Computed properties of Ga12Te9Se2S (P31m)

Ga12Te9Se2S was built from Ga4Te3Se (P3m1; itself made from GaTe by substitution) by replacing 33.3% of the Se by S in an ordered pattern.

Method
The geometry is from PBE+D3(BJ) (420 eV cutoff) under symmetry constraints. Single-point runs followed with the hybrid HSE06+D3(BJ)-ATM.

Computing times, on virtual CPUs of a shared Intel Xeon (Granite Rapids) server
Method | k-points | One run
PBE+D3(BJ) | 4×4×2 | 3.1 min on 2 CPUs
r2SCAN+D3(BJ) | 4×4×2 | 92 s on 2 CPUs
HSE06+D3(BJ)-ATM | 2×2×1 | 6.3 min on 2 CPUs
One run is the wall time to compute the 24-atom cell from scratch, at fixed geometry with those k-points, plus any analysis of its bands, orbitals and charges, which differs between methods.

Spin-orbit coupling is left out of the properties listed below, though the crystal holds Te. The formation energy's elemental references include the S8 molecule.

Structure
data_Ga12Te9Se2S
_symmetry_space_group_name_H-M 'P31m'
_symmetry_Int_Tables_number 157
_cell_length_a 6.921
_cell_length_b 6.921
_cell_length_c 16.412
_cell_angle_alpha 90
_cell_angle_beta 90
_cell_angle_gamma 120
loop_
_atom_site_label
_atom_site_fract_x
_atom_site_fract_y
_atom_site_fract_z
Ga1 0 0.6757 0.8328
Ga2 0 0 0.3208
Ga3 0.3333 0.6667 0.3202
Ga4 0 0 0.1725
Ga5 0.3333 0.6667 0.1718
Ga6 0 0.6698 0.6837
S1 0 0 0.89
Se1 0.3333 0.6667 0.8966
Te1 0 0.6675 0.0922
Te2 0 0 0.6015
Te3 0.3333 0.6667 0.6049
Te4 0 0.6661 0.4008

Stability
At 0 K, the machine-learned potential PET-MAD-S 1.6+D3(BJ) finds no imaginary vibration at the zone centre.

Properties
Property | Method and value
Band gap (eV) | PBE+D3(BJ) gives 0.36, HSE06+D3(BJ)-ATM gives 0.92
Formation energy (eV/atom) | PBE+D3(BJ) gives −0.359
Volume per atom (Å³) | PBE+D3(BJ) gives 28.36

In PBE+D3(BJ) the gap is direct in this ordered cell; the conduction edge is mainly Ga p, Te p and Ga s. The machine-learned potential PET-MAD-S 1.6+D3(BJ) disagrees on the formation energy, giving −0.485 eV/atom.